Relaxed structures from a DFT study of interstitial Na in CdSe (P63mc)

They can include metastable forms and reference structures, such as a clean host or a free molecule. Learned potentials proposed many of the starting structures, and made any amorphous part.

A periodic cell (Cd24NaSe24, charge +1), relaxed in r2SCAN+rVV10:
49
Lattice="8.6326 0 -7.0431 -4.3163 7.476 -7.0431 4.3163 7.476 7.0431" pbc="T T T"
Na 4.314 7.489 -9.428
Se 4.307 4.991 -7.982
Se 2.159 8.725 -7.991
Se 6.472 8.713 -7.981
Cd 2.107 6.213 -7.053
Cd 6.51 6.197 -7.052
Cd 8.634 2.477 -7.022
Cd -2.169 6.226 -7.02
Cd 4.314 10.011 -7.05
Cd 6.477 13.709 -7.025
Se 4.178 2.571 -4.489
Se 8.65 9.809 -4.484
Se 0.148 10.053 -4.483
Se 8.646 2.433 -4.363
Se 2.128 6.245 -4.428
Se 6.497 6.192 -4.426
Se -2.201 6.254 -4.361
Se 4.358 10.002 -4.427
Se 6.534 13.739 -4.365
Cd 6.279 1.374 -3.655
Cd 4.302 5.04 -3.554
Cd 2.233 8.723 -3.554
Cd 6.455 8.678 -3.556
Cd -1.937 8.832 -3.635
Cd 8.642 12.222 -3.632
Cd -0.019 4.987 -3.527
Cd 8.661 4.955 -3.528
Cd 4.343 12.496 -3.529
Se 2.152 1.232 -0.878
Se 0.014 4.954 -0.888
Se 4.324 5 -0.921
Se 8.644 5.006 -0.888
Se 2.165 8.698 -0.921
Se 6.445 8.718 -0.923
Se 10.797 8.72 -0.877
Se -0.005 12.467 -0.881
Se 4.284 12.454 -0.89
Cd 4.3 2.515 -0.077
Cd 8.606 9.94 -0.087
Cd 0.028 9.966 -0.08
Cd 2.161 6.218 -0.023
Cd 6.475 6.234 -0.027
Cd 4.298 9.961 -0.024
Se 2.172 6.195 2.619
Se 6.511 6.257 2.617
Se 4.291 9.983 2.619
Cd 4.359 5.045 3.521
Cd 2.205 8.666 3.525
Cd 6.417 8.724 3.525

A periodic cell (Cd48NaSe48, charge +1), relaxed in r2SCAN+rVV10:
97
Lattice="0 0 14.0861 12.9489 7.476 0 0 14.9521 0" pbc="T T T"
Cd 0.004 2.484 0.045
Cd 2.155 13.707 0.046
Cd 10.799 21.184 0.045
Se 2.163 6.184 2.639
Se 6.516 6.251 2.638
Se 0.006 9.795 2.578
Se 4.281 9.988 2.639
Se 8.485 10.054 2.576
Se 6.44 13.729 2.639
Se 10.795 13.66 2.639
Se 4.47 17.529 2.579
Se 8.678 17.465 2.639
Se 0.008 2.415 2.713
Se 2.098 13.739 2.713
Se 10.86 21.219 2.712
Cd 10.576 8.851 3.426
Cd 0.004 12.204 3.438
Cd 2.387 16.318 3.439
Cd 0.004 4.945 3.521
Cd 4.356 5.04 3.536
Cd 2.195 8.66 3.537
Cd 6.411 8.722 3.535
Cd 4.29 12.476 3.521
Cd 8.6 12.517 3.534
Cd 10.766 16.137 3.534
Cd 6.549 16.201 3.535
Cd 8.668 19.954 3.519
Na -0.001 0.002 4.697
Se 10.791 8.721 6.131
Se 2.156 16.194 6.139
Se 12.945 19.938 6.138
Se 0 4.999 6.162
Se 4.307 4.981 6.171
Se 8.614 4.973 6.16
Se 2.161 8.728 6.171
Se 6.479 8.714 6.17
Se 4.332 12.449 6.162
Se 8.64 12.459 6.17
Se 6.47 16.191 6.17
Se 10.788 16.203 6.17
Cd 2.156 6.237 7.053
Cd 6.465 6.223 7.052
Cd 10.739 6.206 7.081
Cd -0.001 9.95 7.056
Cd 4.325 9.962 7.053
Cd 8.617 9.977 7.055
Cd 12.946 10.018 7.083
Cd 2.202 13.675 7.083
Cd 6.481 13.7 7.052
Cd 10.792 13.713 7.051
Cd 8.625 17.439 7.052
Cd 4.331 17.451 7.057
Se 0 2.485 9.709
Se 2.15 6.223 9.689
Se 6.483 6.224 9.689
Se 10.795 6.233 9.707
Se 0.001 9.975 9.692
Se 4.316 9.977 9.689
Se 8.64 9.963 9.691
Se 2.153 13.707 9.709
Se 6.466 13.701 9.688
Se 10.8 13.699 9.688
Se 4.31 17.439 9.692
Se 8.634 17.453 9.688
Cd 4.317 4.988 10.549
Cd 2.163 8.717 10.549
Cd 6.469 8.719 10.548
Cd 8.632 12.466 10.548
Cd 6.481 16.195 10.549
Cd 10.787 16.193 10.549
Cd 0 4.98 10.584
Cd 8.635 4.984 10.584
Cd 10.789 8.722 10.592
Cd -0.001 12.458 10.59
Cd 4.315 12.46 10.584
Cd 2.16 16.197 10.591
Se 0.002 4.962 13.231
Se 4.325 5 13.192
Se 2.172 8.706 13.192
Se 6.458 8.718 13.191
Se 10.796 8.72 13.241
Se 0.002 12.464 13.239
Se 4.301 12.469 13.232
Se 8.628 12.478 13.191
Se 2.158 16.194 13.24
Se 6.496 16.195 13.192
Se 10.782 16.182 13.192
Se 8.652 19.945 13.23
Cd 0.003 9.943 14.011
Cd 8.612 9.98 14.009
Cd 4.34 17.455 14.012
Cd 2.161 6.222 14.078
Cd 6.482 6.233 14.076
Cd 4.312 9.969 14.077
Cd 6.471 13.71 14.077
Cd 10.792 13.698 14.077
Cd 8.642 17.446 14.077

A periodic cell (Cd24NaSe24, charge +1), relaxed in HSE06:
49
Lattice="8.6326 0 -7.0431 -4.3163 7.476 -7.0431 4.3163 7.476 7.0431" pbc="T T T"
Na 4.314 7.489 -9.428
Se 4.307 4.991 -7.982
Se 2.159 8.725 -7.991
Se 6.472 8.713 -7.981
Cd 2.107 6.213 -7.053
Cd 6.51 6.197 -7.052
Cd 8.634 2.477 -7.022
Cd -2.169 6.226 -7.02
Cd 4.314 10.011 -7.05
Cd 6.477 13.709 -7.025
Se 4.178 2.571 -4.489
Se 8.65 9.809 -4.484
Se 0.148 10.053 -4.483
Se 8.646 2.433 -4.363
Se 2.128 6.245 -4.428
Se 6.497 6.192 -4.426
Se -2.201 6.254 -4.361
Se 4.358 10.002 -4.427
Se 6.534 13.739 -4.365
Cd 6.279 1.374 -3.655
Cd 4.302 5.04 -3.554
Cd 2.233 8.723 -3.554
Cd 6.455 8.678 -3.556
Cd -1.937 8.832 -3.635
Cd 8.642 12.222 -3.632
Cd -0.019 4.987 -3.527
Cd 8.661 4.955 -3.528
Cd 4.343 12.496 -3.529
Se 2.152 1.232 -0.878
Se 0.014 4.954 -0.888
Se 4.324 5 -0.921
Se 8.644 5.006 -0.888
Se 2.165 8.698 -0.921
Se 6.445 8.718 -0.923
Se 10.797 8.72 -0.877
Se -0.005 12.467 -0.881
Se 4.284 12.454 -0.89
Cd 4.3 2.515 -0.077
Cd 8.606 9.94 -0.087
Cd 0.028 9.966 -0.08
Cd 2.161 6.218 -0.023
Cd 6.475 6.234 -0.027
Cd 4.298 9.961 -0.024
Se 2.172 6.195 2.619
Se 6.511 6.257 2.617
Se 4.291 9.983 2.619
Cd 4.359 5.045 3.521
Cd 2.205 8.666 3.525
Cd 6.417 8.724 3.525

A periodic cell (Cd24NaSe24, net moment 1 μB), relaxed in HSE06:
49
Lattice="8.6326 0 -7.0431 -4.3163 7.476 -7.0431 4.3163 7.476 7.0431" pbc="T T T"
Na 4.314 7.489 -9.428
Se 4.307 4.991 -7.982
Se 2.159 8.725 -7.991
Se 6.472 8.713 -7.981
Cd 2.107 6.213 -7.053
Cd 6.51 6.197 -7.052
Cd 8.634 2.477 -7.022
Cd -2.169 6.226 -7.02
Cd 4.314 10.011 -7.05
Cd 6.477 13.709 -7.025
Se 4.178 2.571 -4.489
Se 8.65 9.809 -4.484
Se 0.148 10.053 -4.483
Se 8.646 2.433 -4.363
Se 2.128 6.245 -4.428
Se 6.497 6.192 -4.426
Se -2.201 6.254 -4.361
Se 4.358 10.002 -4.427
Se 6.534 13.739 -4.365
Cd 6.279 1.374 -3.655
Cd 4.302 5.04 -3.554
Cd 2.233 8.723 -3.554
Cd 6.455 8.678 -3.556
Cd -1.937 8.832 -3.635
Cd 8.642 12.222 -3.632
Cd -0.019 4.987 -3.527
Cd 8.661 4.955 -3.528
Cd 4.343 12.496 -3.529
Se 2.152 1.232 -0.878
Se 0.014 4.954 -0.888
Se 4.324 5 -0.921
Se 8.644 5.006 -0.888
Se 2.165 8.698 -0.921
Se 6.445 8.718 -0.923
Se 10.797 8.72 -0.877
Se -0.005 12.467 -0.881
Se 4.284 12.454 -0.89
Cd 4.3 2.515 -0.077
Cd 8.606 9.94 -0.087
Cd 0.028 9.966 -0.08
Cd 2.161 6.218 -0.023
Cd 6.475 6.234 -0.027
Cd 4.298 9.961 -0.024
Se 2.172 6.195 2.619
Se 6.511 6.257 2.617
Se 4.291 9.983 2.619
Cd 4.359 5.045 3.521
Cd 2.205 8.666 3.525
Cd 6.417 8.724 3.525

A periodic cell (Cd24NaSe24, charge +1), relaxed in DD-RSH-CAM:
49
Lattice="8.6326 0 -7.0431 -4.3163 7.476 -7.0431 4.3163 7.476 7.0431" pbc="T T T"
Na 4.316 7.485 -9.435
Se 4.306 5.001 -7.993
Se 2.169 8.714 -8.001
Se 6.457 8.704 -7.993
Cd 2.1 6.204 -7.051
Cd 8.635 2.474 -7.017
Cd -2.174 6.224 -7.017
Cd 6.518 6.192 -7.05
Cd 4.313 10.018 -7.05
Cd 6.476 13.711 -7.019
Se 4.174 2.579 -4.491
Se 8.649 9.803 -4.489
Se 0.157 10.06 -4.488
Se 8.648 2.427 -4.354
Se 6.496 6.187 -4.425
Se -2.205 6.263 -4.355
Se 2.125 6.252 -4.427
Se 4.365 10.005 -4.427
Se 6.545 13.747 -4.358
Cd 6.273 1.378 -3.659
Cd 4.297 5.045 -3.553
Cd 2.238 8.727 -3.551
Cd 6.455 8.671 -3.554
Cd -1.928 8.839 -3.644
Cd 8.642 12.218 -3.643
Cd -0.021 4.992 -3.528
Cd 8.66 4.952 -3.529
Cd 4.35 12.498 -3.53
Se 2.154 1.233 -0.872
Se 0.017 4.949 -0.886
Se 4.323 4.998 -0.921
Se 8.642 5.011 -0.887
Se 2.162 8.697 -0.919
Se 6.446 8.718 -0.922
Se 10.791 8.722 -0.872
Se 4.277 12.45 -0.888
Se -0.011 12.461 -0.874
Cd 4.309 2.512 -0.085
Cd 8.603 9.949 -0.09
Cd 0.018 9.955 -0.087
Cd 2.163 6.217 -0.02
Cd 6.471 6.236 -0.023
Cd 4.298 9.957 -0.02
Se 2.175 6.192 2.624
Se 6.518 6.262 2.62
Se 4.288 9.988 2.623
Cd 4.366 5.048 3.524
Cd 2.205 8.664 3.526
Cd 6.416 8.727 3.526

A periodic cell (Cd24NaSe24, net moment 1 μB), relaxed in DD-RSH-CAM:
49
Lattice="8.6326 0 -7.0431 -4.3163 7.476 -7.0431 4.3163 7.476 7.0431" pbc="T T T"
Na 4.315 7.484 -9.435
Se 4.305 4.999 -7.995
Se 2.169 8.712 -8.003
Se 6.456 8.704 -7.992
Cd 8.633 2.474 -7.013
Cd -2.175 6.224 -7.013
Cd 2.101 6.205 -7.05
Cd 6.514 6.193 -7.048
Cd 4.311 10.016 -7.049
Cd 6.474 13.71 -7.015
Se 4.165 2.584 -4.496
Se 8.65 9.794 -4.493
Se 0.168 10.066 -4.492
Se 8.65 2.423 -4.353
Se 6.498 6.187 -4.423
Se -2.207 6.264 -4.353
Se 2.125 6.252 -4.425
Se 4.367 10.008 -4.424
Se 6.547 13.748 -4.357
Cd 6.269 1.382 -3.66
Cd 4.297 5.047 -3.554
Cd 2.241 8.727 -3.551
Cd 6.455 8.67 -3.553
Cd -1.923 8.843 -3.642
Cd 8.642 12.212 -3.644
Cd 8.661 4.949 -3.529
Cd -0.023 4.994 -3.528
Cd 4.353 12.501 -3.53
Se 2.152 1.231 -0.873
Se 0.015 4.949 -0.886
Se 4.322 4.997 -0.922
Se 8.642 5.009 -0.888
Se 2.161 8.697 -0.92
Se 6.444 8.716 -0.922
Se 10.792 8.72 -0.873
Se 4.276 12.45 -0.888
Se -0.012 12.462 -0.876
Cd 4.309 2.51 -0.086
Cd 8.604 9.95 -0.092
Cd 0.015 9.956 -0.088
Cd 2.162 6.216 -0.021
Cd 6.471 6.235 -0.024
Cd 4.298 9.958 -0.02
Se 2.177 6.19 2.621
Se 6.52 6.263 2.618
Se 4.288 9.989 2.622
Cd 4.367 5.05 3.524
Cd 2.206 8.663 3.527
Cd 6.415 8.727 3.527
